Relaxed structures: Fe3Ga

In Fe3Ga, a fraction x of the Ga atoms was replaced by Al. Every composition used one cell of 12 atoms with 3 of these sites, and the atoms and the lattice relaxed.

Fe9AlGa2 (P-3m1), spin-polarized, relaxed in PBEsol:
{"group": "P-3m1", "cell": {"a": 5.09, "c": 6.234}, "sites": [["Al", "1a", 0, 0, 0], ["Fe", "3e", 0, 0.5, 0], ["Fe", "6i", 0.1667, 0.3333, 0.3335], ["Ga", "2d", "1/3", "2/3", 0.6677]]}

Fe9AlGa2 (P-3m1), spin-polarized, relaxed in r2SCAN+rVV10:
{"group": "P-3m1", "cell": {"a": 5.135, "c": 6.288}, "sites": [["Al", "1a", 0, 0, 0], ["Fe", "3e", 0, 0.5, 0], ["Fe", "6i", 0.1666, 0.3331, 0.3333], ["Ga", "2d", "1/3", "2/3", 0.6674]]}

Fe9AlGa2 (P-3m1), spin-polarized, relaxed in HSE03:
{"group": "P-3m1", "cell": {"a": 5.238, "c": 6.551}, "sites": [["Al", "1a", 0, 0, 0], ["Fe", "3e", 0, 0.5, 0], ["Fe", "6i", 0.1662, 0.3323, 0.3324], ["Ga", "2d", "1/3", "2/3", 0.6668]]}

Fe9AlGa2 (P-3m1), spin-polarized, relaxed in HSE06:
{"group": "P-3m1", "cell": {"a": 5.236, "c": 6.556}, "sites": [["Al", "1a", 0, 0, 0], ["Fe", "3e", 0, 0.5, 0], ["Fe", "6i", 0.1661, 0.3321, 0.3323], ["Ga", "2d", "1/3", "2/3", 0.6667]]}

Fe9Al2Ga (P-3m1), spin-polarized, relaxed in PBEsol:
{"group": "P-3m1", "cell": {"a": 5.091, "c": 6.236}, "sites": [["Al", "2d", "1/3", "2/3", 0.6651], ["Fe", "3e", 0, 0.5, 0], ["Fe", "6i", 0.1666, 0.3332, 0.333], ["Ga", "1a", 0, 0, 0]]}

Fe9Al2Ga (P-3m1), spin-polarized, relaxed in HSE03:
{"group": "P-3m1", "cell": {"a": 5.236, "c": 6.543}, "sites": [["Al", "2d", "1/3", "2/3", 0.6655], ["Fe", "3e", 0, 0.5, 0], ["Fe", "6i", 0.167, 0.334, 0.3339], ["Ga", "1a", 0, 0, 0]]}

Fe3Al (Pm-3m), spin-polarized, relaxed in r2SCAN:
{"group": "Pm-3m", "cell": {"a": 3.643}, "sites": [["Al", "1a", 0, 0, 0], ["Fe", "3c", 0, 0.5, 0.5]]}

Fe3Al (Pm-3m), spin-polarized, relaxed in r2SCAN+rVV10:
{"group": "Pm-3m", "cell": {"a": 3.634}, "sites": [["Al", "1a", 0, 0, 0], ["Fe", "3c", 0, 0.5, 0.5]]}
